Relaxed structures: CaTi2O4

In CaTi2O4, one Ca atom in 6 was replaced by Y or Sb. All runs used one cell of 42 atoms, in which the atoms and the lattice relaxed.

Y substituting for Ca in CaTi2O4 (Cmcm), 1 in 6, relaxed in r2SCAN:
{"group": "Amm2", "cell": {"a": 10.031, "b": 9.28, "c": 9.674}, "sites": [["Ca", "2b", 0.5, 0, 0.2089], ["Ca", "4d", 0, 0.1627, 0.9541], ["Ca", "4e", 0.5, 0.1663, 0.7113], ["O", "2a", 0, 0, 0.7712], ["O", "2b", 0.5, 0, 0.8941], ["O", "4c", 0.1435, 0, 0.0675], ["O", "4c", 0.2429, 0, 0.3363], ["O", "4c", 0.3563, 0, 0.5993], ["O", "4d", 0, 0.1636, 0.2799], ["O", "4e", 0.5, 0.1655, 0.3924], ["O", "8f", 0.1405, 0.1643, 0.5647], ["O", "8f", 0.2477, 0.1667, 0.8346], ["O", "8f", 0.356, 0.1675, 0.0993], ["Ti", "4c", 0.1884, 0, 0.7117], ["Ti", "4c", 0.3131, 0, 0.9553], ["Ti", "8f", 0.1878, 0.1669, 0.2102], ["Ti", "8f", 0.3141, 0.1666, 0.4544], ["Y", "2a", 0, 0, 0.4574]]}

Y substituting for Ca in CaTi2O4 (Cmcm), 1 in 6, relaxed in PBEsol:
{"group": "Amm2", "cell": {"a": 10.02, "b": 9.113, "c": 9.684}, "sites": [["Ca", "2b", 0.5, 0, 0.2113], ["Ca", "4d", 0, 0.1625, 0.9526], ["Ca", "4e", 0.5, 0.1663, 0.7132], ["O", "2a", 0, 0, 0.7695], ["O", "2b", 0.5, 0, 0.8954], ["O", "4c", 0.1424, 0, 0.0672], ["O", "4c", 0.2458, 0, 0.335], ["O", "4c", 0.3569, 0, 0.5997], ["O", "4d", 0, 0.1638, 0.2781], ["O", "4e", 0.5, 0.1658, 0.3939], ["O", "8f", 0.1395, 0.1645, 0.5642], ["O", "8f", 0.2497, 0.1667, 0.8337], ["O", "8f", 0.3568, 0.1674, 0.0999], ["Ti", "4c", 0.1871, 0, 0.7108], ["Ti", "4c", 0.3143, 0, 0.9567], ["Ti", "8f", 0.1866, 0.1669, 0.2094], ["Ti", "8f", 0.3152, 0.1667, 0.456], ["Y", "2a", 0, 0, 0.4563]]}

Y substituting for Ca in CaTi2O4 (Cmcm), 1 in 6, relaxed in HSE06:
{"group": "Amm2", "cell": {"a": 9.921, "b": 9.6, "c": 9.469}, "sites": [["Ca", "2b", 0.5, 0, 0.2041], ["Ca", "4d", 0, 0.1634, 0.9558], ["Ca", "4e", 0.5, 0.1662, 0.7097], ["O", "2a", 0, 0, 0.7717], ["O", "2b", 0.5, 0, 0.8939], ["O", "4c", 0.1455, 0, 0.0672], ["O", "4c", 0.2372, 0, 0.3382], ["O", "4c", 0.3549, 0, 0.5996], ["O", "4d", 0, 0.1634, 0.2812], ["O", "4e", 0.5, 0.1643, 0.3913], ["O", "8f", 0.1423, 0.1641, 0.564], ["O", "8f", 0.246, 0.1673, 0.8353], ["O", "8f", 0.354, 0.1681, 0.0997], ["Ti", "4c", 0.1917, 0, 0.7142], ["Ti", "4c", 0.3093, 0, 0.9521], ["Ti", "8f", 0.1909, 0.1669, 0.2125], ["Ti", "8f", 0.3109, 0.166, 0.4518], ["Y", "2a", 0, 0, 0.4591]]}

Sb substituting for Ca in CaTi2O4 (Cmcm), 1 in 6, relaxed in r2SCAN:
42
Lattice="4.6588 4.8671 0 -4.6294 4.8397 0 0 0 10.094" pbc="T T T"
O 0.011 9.682 0.014
Ti 0.033 3.644 0.578
Ti -3.036 3.696 0.622
Ti 3.056 3.674 0.64
O -1.462 2.332 1.016
O 1.504 2.272 1.07
O 0.053 7.041 1.127
Ca -0.129 1.129 2.528
O 3.121 4.14 2.528
O -3.102 4.267 2.528
O 0.045 4.475 2.528
Ca -1.699 6.064 2.528
Sb 1.295 6.125 2.528
O 0.053 7.041 3.93
O -1.462 2.332 4.041
O 1.504 2.272 3.986
Ti -3.036 3.696 4.435
Ti 3.056 3.674 4.417
Ti 0.033 3.644 4.479
O 0.011 9.682 5.043
O -1.512 4.869 5.071
O 1.575 4.864 5.104
Ti -3.089 6.019 5.698
Ti 0.029 6.028 5.736
Ti 3.125 6.067 5.704
O -1.509 7.426 6.104
O 1.567 7.453 6.118
O 0.022 2.588 6.161
Ca -1.534 3.671 7.575
Ca 1.582 3.669 7.575
O -3.076 5.418 7.575
O 0.023 5.442 7.575
O 3.123 5.45 7.575
Ca 0.032 8.53 7.575
O 0.022 2.588 8.99
O -1.509 7.426 9.047
O 1.567 7.453 9.033
Ti 0.029 6.028 9.415
Ti 3.125 6.067 9.447
Ti -3.089 6.019 9.453
O 1.575 4.864 10.047
O -1.512 4.869 10.08

Sb substituting for Ca in CaTi2O4 (Cmcm), 1 in 6, relaxed in PBEsol:
42
Lattice="4.5643 4.8529 0 -4.5456 4.8353 0 0 0 10.094" pbc="T T T"
O 0.009 9.674 0.01
Ti 0.025 3.64 0.603
Ti -3.002 3.664 0.642
Ti 3.004 3.653 0.644
O -1.472 2.289 1.046
O 1.489 2.263 1.081
O 0.039 7.04 1.112
Ca -0.067 1.134 2.528
O -3.039 4.24 2.528
O 3.044 4.174 2.528
O 0.026 4.39 2.528
Ca -1.618 6.032 2.528
Sb 1.382 6.043 2.528
O 0.039 7.04 3.945
O -1.472 2.289 4.011
O 1.489 2.263 3.975
Ti -3.002 3.664 4.415
Ti 3.004 3.653 4.413
Ti 0.025 3.64 4.453
O 0.009 9.674 5.047
O -1.504 4.852 5.07
O 1.534 4.854 5.117
Ti -3.038 6.035 5.713
Ti 0.008 6.034 5.734
Ti 3.063 6.057 5.719
O -1.507 7.426 6.125
O 1.53 7.44 6.128
O 0.015 2.595 6.159
Ca -1.515 3.681 7.575
Ca 1.535 3.699 7.575
O -3.032 5.429 7.575
O -0.001 5.453 7.575
O 3.065 5.454 7.575
Ca 0.018 8.517 7.575
O 0.015 2.595 8.992
O -1.507 7.426 9.026
O 1.53 7.44 9.023
Ti -3.038 6.035 9.437
Ti 0.008 6.034 9.417
Ti 3.063 6.057 9.432
O 1.534 4.854 10.034
O -1.504 4.852 10.081

Sb substituting for Ca in CaTi2O4 (Cmcm), 1 in 6, relaxed in HISS:
42
Lattice="4.8422 4.7347 0 -4.8063 4.7029 0 0 0 9.952" pbc="T T T"
O -1.59 4.741 0.003
Ti 0.017 3.579 0.514
Ti -3.155 3.605 0.585
Ti 3.208 3.627 0.596
O 1.558 2.219 1.027
O -1.501 2.268 0.975
O 0.055 6.827 1.114
Ca -0.115 1.145 2.493
O 3.279 4.041 2.493
O -3.227 4.162 2.493
O 0.037 4.351 2.493
Ca -1.772 5.941 2.493
Sb 1.269 5.962 2.493
O 0.055 6.827 3.872
O 1.558 2.219 3.959
O -1.501 2.268 4.01
Ti -3.155 3.605 4.401
Ti 3.208 3.627 4.39
Ti 0.017 3.579 4.472
O -1.59 4.741 4.983
O 1.634 4.733 5.012
O 0.038 9.404 4.99
Ti -3.197 5.831 5.582
Ti 0.02 5.822 5.637
Ti 3.247 5.861 5.573
O -1.555 7.228 5.991
O 1.627 7.243 6.002
O 0.037 2.525 6.061
Ca -1.6 3.51 7.469
Ca 1.659 3.541 7.469
O 0.02 5.247 7.469
O -3.175 5.261 7.469
O 3.245 5.291 7.469
Ca 0.044 8.287 7.469
O 0.037 2.525 8.876
O -1.555 7.228 8.947
O 1.627 7.243 8.936
Ti 0.02 5.822 9.3
Ti -3.197 5.831 9.356
Ti 3.247 5.861 9.365
O 1.634 4.733 9.926
O 0.038 9.404 9.948
